Relaxed structures: Cs2Au2SnS4

One point defect at a time was put into Cs2Au2SnS4: S vacancy; Au vacancy; H interstitial. The perfect cell has 36 atoms. Its lattice was held, and the atoms relaxed.

Cs2Au2SnS4 (Fddd), relaxed in r2SCAN:
{"group": "Fddd", "origin": 2, "cell": {"a": 6.19, "b": 14.487, "c": 25.072}, "sites": [["Au", "16g", 0.125, 0.125, 0.5624], ["Cs", "16g", 0.125, 0.125, 0.3059], ["S", "32h", 0.0849, 0.2748, 0.433], ["Sn", "8a", 0.125, 0.125, 0.125]]}

Cs2Au2SnS4 (started in Fddd), relaxed in r2SCAN+D3(BJ)-ATM:
{"group": "C2/c", "cell": {"a": 6.158, "b": 24.676, "c": 7.787, "beta": 113.29}, "sites": [["Au", "4e", 0, 0.3111, 0.75], ["Au", "4e", 0, 0.4389, 0.75], ["Cs", "4e", 0, 0.0569, 0.75], ["Cs", "4e", 0, 0.3069, 0.25], ["S", "8f", 0.1079, 0.1839, 0.0462], ["S", "8f", 0.1882, 0.4339, 0.5461], ["Sn", "4e", 0, 0.125, 0.25]]}

A neutral S vacancy in Cs2Au2SnS4 (Fddd), 36-atom cell, relaxed in r2SCAN:
35
Lattice="3.0951 -7.2438 0 9.2844 7.2433 0 -3.0949 0.0001 12.5358" pbc="T T T"
Sn 3.067 -0.089 0.022
Sn 9.599 0.152 0.162
Au 11.947 0.139 1.251
S 4.463 -1.473 1.463
S 8.008 1.529 1.485
Au 6.234 0.037 1.579
S 1.688 1.188 1.553
Cs 1.564 -3.548 1.749
Cs 4.514 3.568 1.713
Cs 9.282 0.039 4.515
Cs 3.17 -0.032 4.569
Au 4.654 -3.609 4.685
Au 7.735 3.664 4.682
S 2.851 -5.051 4.783
S 6.449 -2.156 4.815
S 0.245 -2.127 4.8
S 5.949 2.199 4.788
Sn 1.541 -3.61 6.238
Sn 4.653 3.629 6.265
S 2.838 -2.183 7.726
S 3.336 2.161 7.692
S 9.529 2.16 7.663
S 5.943 5.074 7.729
Au 4.631 -3.639 7.817
Au 7.734 3.611 7.824
Cs -0.016 -0.016 8.01
Cs 6.124 -0.066 8.075
Cs 1.519 -3.665 10.784
Au 9.269 0.078 10.837
Cs 4.621 3.536 10.763
S 7.482 1.579 10.886
S -1.387 -1.467 11.085
Au 3.227 -0.054 11.134
S 1.336 1.314 11.11
S 5.114 -1.391 11.358

A neutral S vacancy in Cs2Au2SnS4 (Fddd), 36-atom cell, relaxed in r2SCAN+D3(BJ)-ATM:
35
Lattice="3.0788 -7.1525 0 9.2365 7.1525 0 -3.0788 0 12.338" pbc="T T T"
Sn 3.048 -0.089 0.019
Sn 9.54 0.127 0.157
Au 11.878 0.096 1.257
S 4.432 -1.484 1.458
S 1.666 1.185 1.544
S 7.966 1.518 1.481
Au 6.198 0.025 1.581
Cs 1.55 -3.51 1.688
Cs 4.516 3.521 1.672
Cs 3.143 -0.026 4.52
Cs 9.26 0.015 4.454
Au 4.634 -3.561 4.585
Au 7.692 3.609 4.581
S 2.838 -5.006 4.69
S 0.239 -2.079 4.692
S 6.422 -2.105 4.721
S 5.915 2.14 4.711
Sn 1.53 -3.559 6.138
Sn 4.629 3.587 6.177
S 2.816 -2.123 7.625
S 3.317 2.124 7.612
S 9.481 2.115 7.563
S 5.915 5.044 7.63
Au 4.603 -3.58 7.732
Au 7.697 3.574 7.735
Cs 6.098 -0.051 7.909
Cs -0.008 -0.002 7.857
Cs 1.529 -3.616 10.647
Au 9.222 0.072 10.635
Cs 4.609 3.515 10.636
S 7.441 1.575 10.707
S -1.371 -1.472 10.876
Au 3.198 -0.045 10.923
S 1.321 1.335 10.922
S 5.07 -1.397 11.137

A neutral Au vacancy in Cs2Au2SnS4 (Fddd), 36-atom cell, spin-polarized, relaxed in r2SCAN:
35
Lattice="3.0951 -7.2438 0 9.2844 7.2433 0 -3.0949 0.0001 12.5358" pbc="T T T"
Sn 9.277 -0.002 0.007
S 4.375 -1.478 1.442
S 1.813 1.474 1.435
S 7.963 1.43 1.463
S 7.509 5.814 1.458
Au 0.013 0.033 1.556
Au 6.176 -0.035 1.568
Cs 1.461 -3.555 1.8
Cs 4.726 3.554 1.789
Cs 3.094 0 4.546
Cs 9.283 0.002 4.556
Au 4.642 -3.621 4.693
S 2.821 -5.029 4.8
S 6.463 -2.212 4.796
S 0.224 -2.067 4.93
S 5.967 2.065 4.923
Sn 1.516 -3.556 6.242
Sn 4.676 3.556 6.233
S 9.515 2.164 7.644
S 5.961 5.081 7.634
Au 7.738 3.623 7.706
S 2.85 -2.186 7.766
S 3.343 2.186 7.758
Au 4.645 -3.621 7.861
Cs 0.02 0.042 7.975
Cs 6.171 -0.04 7.982
Cs 1.521 -3.643 10.807
Cs 4.67 3.645 10.781
Au 3.105 -0.014 10.977
Au 9.273 0.01 10.97
S 4.894 -1.474 11.105
S -1.307 -1.436 11.066
S 1.318 1.449 11.084
S 7.474 1.456 11.087
Sn 0.006 0 12.529

A neutral Au vacancy in Cs2Au2SnS4 (Fddd), 36-atom cell, spin-polarized, relaxed in r2SCAN+D3(BJ)-ATM:
35
Lattice="3.0788 -7.1525 0 9.2365 7.1525 0 -3.0788 0 12.338" pbc="T T T"
Sn 9.227 0 0.003
S 4.35 -1.487 1.439
S 1.804 1.479 1.437
S 7.918 1.435 1.456
S 7.468 5.719 1.451
Au 0.01 0.035 1.561
Au 6.142 -0.038 1.571
Cs 1.455 -3.518 1.744
Cs 4.696 3.517 1.738
Cs 3.088 0 4.501
Cs 9.235 0.001 4.499
Au 4.618 -3.579 4.595
S 2.809 -4.999 4.71
S 6.424 -2.157 4.708
S 0.228 -2.022 4.811
S 5.946 2.034 4.806
Sn 1.501 -3.51 6.134
Sn 4.66 3.511 6.13
S 9.467 2.116 7.548
S 5.931 5.04 7.542
Au 7.699 3.579 7.636
S 2.835 -2.138 7.657
S 3.332 2.135 7.652
Au 4.623 -3.578 7.766
Cs 0.019 0.04 7.827
Cs 6.146 -0.037 7.834
Cs 4.641 3.599 10.635
Cs 1.516 -3.596 10.654
Au 3.084 -0.012 10.774
Au 9.225 0.011 10.764
S 4.865 -1.478 10.907
S -1.301 -1.443 10.872
S 1.306 1.456 10.892
S 7.434 1.463 10.889
Sn 0.004 -0.001 12.333

A neutral H interstitial in Cs2Au2SnS4 (Fddd), 36-atom cell, spin-polarized, relaxed in r2SCAN:
37
Lattice="3.0951 -7.2438 0 9.2844 7.2433 0 -3.0949 0.0001 12.5358" pbc="T T T"
Sn 9.245 -0.092 0.167
S 4.201 -1.511 1.374
S 1.588 1.413 1.391
Au -0.157 -0.111 1.558
Au 6.026 -0.102 1.576
S 7.831 1.326 1.64
S 7.411 5.572 1.602
Cs 1.395 -3.684 1.66
Cs 4.527 3.539 1.751
Cs 3.051 0.015 4.455
Au 4.664 -3.6 4.638
Cs 9.303 -0.038 4.591
S 2.869 -5.053 4.705
S 0.22 -2.167 4.748
Au 7.708 3.613 4.665
S 6.449 -2.149 4.819
S 5.92 2.15 4.831
Sn 1.583 -3.595 6.157
Sn 4.619 3.606 6.269
S 0.307 -5.064 7.6
S 2.852 -2.131 7.624
S 3.302 2.158 7.715
Au 7.766 3.609 7.743
S 5.934 5.031 7.74
Au 4.618 -3.614 7.795
Cs 0.001 0.008 7.97
Cs 6.119 -0.045 8.017
H 7.788 2.595 9.658
Cs 1.572 -3.514 10.739
Au 9.202 0.218 10.819
S 7.6 1.879 10.837
Cs 4.483 3.589 10.867
S -1.53 -1.4 11.009
Au 3.021 -0.004 11.012
S 4.816 -1.452 11.116
S 1.198 1.421 11.085
Sn -0.182 -0.018 12.484

A neutral H interstitial in Cs2Au2SnS4 (Fddd), 36-atom cell, spin-polarized, relaxed in r2SCAN+D3(BJ)-ATM:
37
Lattice="3.0788 -7.1525 0 9.2365 7.1525 0 -3.0788 0 12.338" pbc="T T T"
Sn 9.214 -0.102 0.156
S 4.192 -1.506 1.381
S 1.579 1.412 1.386
Cs 1.399 -3.638 1.62
Au -0.157 -0.118 1.57
Au 6.01 -0.089 1.569
S 7.808 1.347 1.6
S 7.369 5.469 1.617
Cs 4.49 3.495 1.689
Cs 3.044 0.023 4.414
Au 4.633 -3.556 4.535
Cs 9.237 -0.019 4.533
S 2.852 -5.022 4.619
Au 7.674 3.581 4.559
S 0.232 -2.11 4.661
S 6.407 -2.095 4.716
S 5.892 2.114 4.728
Sn 1.584 -3.548 6.065
Sn 4.59 3.568 6.163
S 0.303 -5.016 7.5
S 2.843 -2.084 7.537
S 3.293 2.106 7.61
Au 7.722 3.574 7.633
S 5.896 5 7.63
Au 4.6 -3.572 7.71
Cs -0.002 0.002 7.815
Cs 6.097 -0.038 7.873
H 7.709 2.589 9.502
Cs 1.547 -3.481 10.593
Au 9.145 0.194 10.633
S 7.537 1.845 10.677
Cs 4.466 3.54 10.723
S -1.516 -1.416 10.821
Au 3.008 -0.008 10.804
S 4.793 -1.463 10.916
S 1.19 1.42 10.883
Sn -0.175 -0.022 12.288
